Zr4PdSi4 (C2/m)

Zr4PdSi4 was derived from Zr4NiSi4 (C2/m) by replacing Ni by Pd.

The geometry is from r2SCAN (VASP, 450 eV cutoff) under symmetry constraints. Single-point runs followed with the hybrid HSE06 (VASP). Values from PBEsol (Quantum ESPRESSO) and the machine-learned potential PET-OMat-S follow a separate relaxation.

Computing times, on virtual CPUs of a shared Intel Xeon server
Method | k-points | One run
r2SCAN (VASP) | 9×9×4 | not given
r2SCAN (GPAW) | 9×9×4 | 6.9 min on 8 CPUs
PBEsol (Quantum ESPRESSO) | 9×9×4 | not given
OFR2 (VASP) | 9×9×4 | not given
HSE06 (VASP) | 8×8×4 | not given
PET-OMat-S | n/a | under 1 s on 1 CPU
One run is the wall time to compute the 9-atom cell from scratch, at fixed geometry with those k-points, plus any analysis of its bands, orbitals and charges, which differs between methods. HSE06 (VASP) takes its exact exchange from every second k-point along each axis.

HSE06 tends to make a metal's bands too wide and its moments too large, so a GGA is often nearer to measurement. The density of states is a broadened average over interpolated bands, and can be 20% or more from the value at the Fermi level itself.

The crystal is monoclinic (C2/m). Its primitive cell in JSON:
{"lattice_angstrom": [[4.9453, -1.9057, -0.0446], [4.9453, 1.9057, -0.0446], [-2.8745, 0.0, 8.2859]], "species": ["Si", "Si", "Si", "Si", "Pd", "Zr", "Zr", "Zr", "Zr"], "fractional": [[0.3871, 0.3871, 0.3863], [0.6129, 0.6129, 0.6137], [0.4628, 0.4628, 0.1529], [0.5372, 0.5372, 0.8471], [0.0, 0.0, 0.0], [0.1086, 0.1086, 0.383], [0.8914, 0.8914, 0.617], [0.2442, 0.2442, 0.841], [0.7558, 0.7558, 0.159]]}

Property | Method and value
Formation energy (eV/atom) | r2SCAN gives −0.989, PBEsol gives −1.029, PET-OMat-S gives −0.949
Volume per atom (Å³) | r2SCAN gives 17.30, PBEsol gives 16.94, PET-OMat-S gives 17.40
Bulk modulus (GPa) | PET-OMat-S gives 141
Density of states at E_F (states/eV per atom) | r2SCAN gives 0.52, HSE06 gives 0.42, PBEsol gives 0.54

It has no band gap in r2SCAN, and the states at the Fermi level are mainly Zr d. It has none in HSE06 either.

At 0 K, PET-OMat-S finds no imaginary vibration in a supercell of 72 atoms.